Trigonal PdPtNiSi3 from first principles

This crystal was built from CoPtNiSi3 (R3m; itself made from NiSi2 by substitution) by replacing Co by Pd.

The geometry is from r2SCAN (500 eV cutoff) under symmetry constraints. Values from PBEsol and the machine-learned potential PET-OMat-S follow a separate relaxation.

Computing times, on virtual CPUs of a shared AMD EPYC server
Method | k-points | One run
r2SCAN | 11×11×11 | 2 min on 1 CPU
PBEsol | 11×11×11 | 86 s on 1 CPU
r2SCAN+rVV10 | 11×11×11 | 66 s on 1 CPU
PET-OMat-S | n/a | under 1 s on 1 CPU
One run is the wall time to compute the 6-atom cell from scratch, at fixed geometry with those k-points, plus any analysis of its bands, orbitals and charges, which differs between methods.

The properties listed below are for a state with no moment on Ni. The density of states is a broadened average over interpolated bands, and can be 20% or more from the value at the Fermi level itself.

The crystal is trigonal (R3m). Its primitive cell in fractional coordinates:
a, b, c = 3.647, 3.647, 7.983 Å; α, β, γ = 103.2°, 103.2°, 60°
Si 0.3823 0.3823 0.147
Si 0.8925 0.8925 0.6776
Si 0.6219 0.6219 0.8657
Pd 0.5131 0.5131 0.5394
Ni 0.9903 0.9903 0.9708
Pt 0.0999 0.0999 0.2996

At 0 K, r2SCAN finds no imaginary vibration at the zone centre.

Property | Method and value
Formation energy (eV/atom) | r2SCAN gives −0.385, PBEsol gives −0.445, PET-OMat-S gives −0.398
Volume per atom (Å³) | r2SCAN gives 14.78, PBEsol gives 14.61, PET-OMat-S gives 15.08
Bulk modulus (GPa) | PBEsol gives 155, PET-OMat-S gives 135
Density of states at E_F (states/eV per atom) | r2SCAN gives 0.33, PBEsol gives 0.36
Shear modulus (GPa) | PBEsol gives 36, PET-OMat-S gives 28
Debye temperature from elasticity (K) | PBEsol gives 283, PET-OMat-S gives 253
Highest phonon at Γ (cm⁻¹) | r2SCAN gives 387, PBEsol gives 386, PET-OMat-S gives 372

It has no band gap in r2SCAN.